Relaxed structures: In6Ga2TeSe7

Sheets with different numbers of (100) layers were taken from layered In6Ga2TeSe7, stacked as in the bulk. Indices refer to the conventional cell of the ordered crystal (Cm). Each sheet stands free in vacuum, and its atoms and in-plane lattice relaxed.

In6Ga2TeSe7 (Cm), relaxed in rVV10 (our DFT code):
{"group": "Cm", "cell": {"a": 20.546, "b": 4.094, "c": 14.167, "beta": 125.68}, "sites": [["Ga", "2a", 0.0007, 0, 0.4972], ["Ga", "2a", 0.1665, 0, 0.1315], ["In", "2a", 0.0055, 0, 0.0015], ["In", "2a", 0.1618, 0, 0.6374], ["In", "2a", 0.1662, 0.5, 0.8907], ["In", "2a", 0.168, 0.5, 0.3964], ["In", "2a", 0.4975, 0, 0.7462], ["In", "2a", 0.4999, 0, 0.2531], ["Se", "2a", 0.2413, 0.5, 0.7866], ["Se", "2a", 0.2414, 0, 0.0405], ["Se", "2a", 0.2453, 0, 0.5445], ["Se", "2a", 0.4207, 0.5, 0.7654], ["Se", "2a", 0.426, 0.5, 0.2793], ["Se", "2a", 0.4273, 0, 0.0214], ["Se", "2a", 0.4329, 0, 0.5158], ["Te", "2a", 0.2452, 0.5, 0.281]]}

In6Ga2TeSe7 (Cm), relaxed in r2SCAN+D3(BJ) (our DFT code):
{"group": "Cm", "cell": {"a": 20.529, "b": 3.997, "c": 13.843, "beta": 124.74}, "sites": [["Ga", "2a", 0.0017, 0, 0.4978], ["Ga", "2a", 0.1651, 0, 0.1297], ["In", "2a", 0.0027, 0.5, 0.2561], ["In", "2a", 0.009, 0, 0.004], ["In", "2a", 0.158, 0, 0.6338], ["In", "2a", 0.1634, 0.5, 0.8885], ["In", "2a", 0.1662, 0.5, 0.3951], ["In", "2a", 0.4996, 0, 0.7484], ["Se", "2a", 0.2356, 0.5, 0.7815], ["Se", "2a", 0.2374, 0, 0.0365], ["Se", "2a", 0.2411, 0, 0.5418], ["Se", "2a", 0.425, 0.5, 0.7697], ["Se", "2a", 0.4298, 0.5, 0.2825], ["Se", "2a", 0.4331, 0, 0.0264], ["Se", "2a", 0.4369, 0, 0.5192], ["Te", "2a", 0.2416, 0.5, 0.2776]]}

A sheet of In6Ga2TeSe7 (Cm), 1 layer, relaxed in HSE06+D3 (VASP):
16
Lattice="3.9954 0 0 0 13.8451 0 0 0 18.4163" pbc="T T F"
Se 0 11.543 6.54
Se 0 4.725 6.617
Se 1.998 1.151 6.713
Se 1.998 7.925 6.713
Ga 0 6.875 7.813
In 1.998 10.355 7.778
In 1.998 3.526 7.868
In 0 13.794 7.968
In 0 6.922 10.458
In 1.998 10.388 10.546
In 1.998 3.518 10.639
Ga 0 13.708 10.613
Se 1.998 8.061 11.755
Se 0 11.559 11.802
Te 1.998 1.009 11.927
Se 0 4.693 11.881

A sheet of In6Ga2TeSe7 (Cm), 1 layer, relaxed in rVV10 (our DFT code):
16
Lattice="4.0733 0 0 0 14.0852 0 0 0 18.4163" pbc="T T F"
Se 0 11.748 6.485
Se 0 4.805 6.563
Se 2.037 1.165 6.657
Se 2.037 8.061 6.652
In 2.037 3.581 7.849
Ga 0 6.996 7.786
In 2.037 10.534 7.753
In 0 14.037 7.962
In 0 7.046 10.469
In 2.037 10.567 10.563
Ga 0 13.952 10.644
In 2.037 3.576 10.662
Se 2.037 8.199 11.809
Se 0 4.778 11.936
Se 0 11.759 11.855
Te 2.037 1.027 11.987

A sheet of In6Ga2TeSe7 (Cm), 1 layer, relaxed in r2SCAN+D3(BJ) (our DFT code):
16
Lattice="3.9937 0 0 0 13.8201 0 0 0 18.4163" pbc="T T F"
Se 0 11.527 6.533
Se 0 4.715 6.607
Se 1.997 1.143 6.716
Se 1.997 7.909 6.705
Ga 0 6.86 7.803
In 1.997 10.339 7.779
In 1.997 3.519 7.871
In 0 13.767 7.991
In 0 6.91 10.44
In 1.997 10.37 10.541
In 1.997 3.517 10.636
Ga 0 13.681 10.626
Se 1.997 8.043 11.753
Se 0 11.535 11.812
Te 1.997 1.009 11.933
Se 0 4.691 11.888

A sheet of In6Ga2TeSe7 (Cm), 2 layers, relaxed in HSE06+D3 (VASP):
32
Lattice="3.9963 0 0 0 13.8483 0 0 0 26.7604" pbc="T T F"
Se 0 11.526 6.414
Se 0 4.725 6.485
Se 1.998 1.141 6.578
Se 1.998 7.919 6.599
In 1.998 3.52 7.727
Ga 0 6.868 7.696
In 1.998 10.348 7.661
In 0 13.783 7.831
In 0 6.918 10.343
In 1.998 10.382 10.431
In 1.998 3.513 10.495
Ga 0 13.701 10.473
Se 1.998 8.056 11.639
Se 0 4.676 11.743
Se 0 11.558 11.678
Te 1.998 1.006 11.77
Se 1.998 5.698 15.015
Se 1.998 12.72 15.106
Se 0 2.078 15.198
Se 0 9.152 15.171
In 0 4.514 16.249
Ga 1.998 1.024 16.295
In 0 11.515 16.345
In 1.998 7.955 16.431
In 1.998 1.073 18.938
In 0 4.54 19.016
Ga 1.998 7.865 19.077
In 0 11.514 19.114
Se 0 2.216 20.23
Se 1.998 5.715 20.266
Te 0 9.004 20.397
Se 1.998 12.69 20.356

A sheet of In6Ga2TeSe7 (Cm), 2 layers, relaxed in rVV10 (our DFT code):
32
Lattice="4.0855 0 0 0 14.1219 0 0 0 26.7604" pbc="T T F"
Se 0 4.839 6.543
Se 0 11.746 6.493
Se 2.043 1.16 6.633
Se 2.043 8.08 6.687
In 2.043 3.594 7.798
Ga 0 7.011 7.811
In 2.043 10.556 7.781
In 0 14.06 7.929
In 0 7.062 10.5
In 2.043 3.589 10.605
In 2.043 10.589 10.595
Ga 0 13.976 10.609
Se 2.043 8.215 11.841
Te 2.043 1.04 11.912
Se 0 4.755 11.906
Se 0 11.798 11.866
Se 2.043 5.809 14.835
Se 0 2.111 15.026
Se 0 9.328 14.974
Se 2.043 12.961 14.951
In 0 4.601 16.101
Ga 2.043 1.043 16.163
In 0 11.723 16.212
In 2.043 8.117 16.282
In 2.043 1.095 18.845
In 0 4.626 18.91
Ga 2.043 8.027 18.97
In 0 11.732 19.024
Se 0 2.259 20.167
Se 2.043 5.83 20.184
Te 0 9.17 20.326
Se 2.043 12.937 20.292

A sheet of In6Ga2TeSe7 (Cm), 2 layers, relaxed in r2SCAN+D3(BJ) (our DFT code):
32
Lattice="3.9974 0 0 0 13.8307 0 0 0 26.7604" pbc="T T F"
Se 0 11.509 6.496
Se 0 4.731 6.551
Se 1.999 1.136 6.658
Se 1.999 7.911 6.689
In 1.999 3.521 7.797
Ga 0 6.859 7.781
In 1.999 10.341 7.76
In 0 13.764 7.927
In 0 6.91 10.421
In 1.999 10.372 10.525
In 1.999 3.519 10.557
Ga 0 13.679 10.559
Se 1.999 8.043 11.736
Te 1.999 1.013 11.838
Se 0 4.666 11.829
Se 0 11.548 11.781
Se 1.999 5.694 14.922
Se 1.999 12.698 15.023
Se 0 2.069 15.11
Se 0 9.134 15.08
Ga 1.999 1.019 16.209
In 0 4.51 16.162
In 0 11.492 16.268
In 1.999 7.943 16.36
In 1.999 1.072 18.843
In 0 4.534 18.923
Ga 1.999 7.853 18.999
In 0 11.501 19.032
Se 0 2.212 20.147
Se 1.999 5.705 20.185
Te 0 8.988 20.318
Se 1.999 12.677 20.281
